Relaxed structures: SnMoSe4

In SnMoSe4, every Sn atom was replaced by Ti or Re. Each began in the structure of SnMoSe4, and the atoms and the lattice relaxed within its symmetry.

SnMoSe4 (P-3m1), relaxed in rev-vdW-DF2 (VASP):
{"group": "P-3m1", "cell": {"a": 3.53, "c": 25.298}, "sites": [["Mo", "2d", "1/3", "2/3", 0.8755], ["Se", "2d", "1/3", "2/3", 0.0611], ["Se", "2d", "1/3", "2/3", 0.188], ["Se", "2d", "1/3", "2/3", 0.5496], ["Se", "2d", "1/3", "2/3", 0.6934], ["Sn", "2d", "1/3", "2/3", 0.3775]]}

TiMoSe4 (P-3m1), relaxed in rev-vdW-DF2 (VASP):
{"group": "P-3m1", "cell": {"a": 3.383, "c": 25.602}, "sites": [["Mo", "2d", "1/3", "2/3", 0.8749], ["Se", "2d", "1/3", "2/3", 0.0608], ["Se", "2d", "1/3", "2/3", 0.1895], ["Se", "2d", "1/3", "2/3", 0.5613], ["Se", "2d", "1/3", "2/3", 0.6894], ["Ti", "2d", "1/3", "2/3", 0.3748]]}

ReMoSe4 (P-3m1), held on the lattice of SnMoSe4, relaxed in rev-vdW-DF2 (VASP):
{"group": "P-3m1", "cell": {"a": 3.53, "c": 25.297}, "sites": [["Mo", "2d", "1/3", "2/3", 0.8732], ["Re", "2d", "1/3", "2/3", 0.3765], ["Se", "2d", "1/3", "2/3", 0.0633], ["Se", "2d", "1/3", "2/3", 0.1902], ["Se", "2d", "1/3", "2/3", 0.5633], ["Se", "2d", "1/3", "2/3", 0.6839]]}
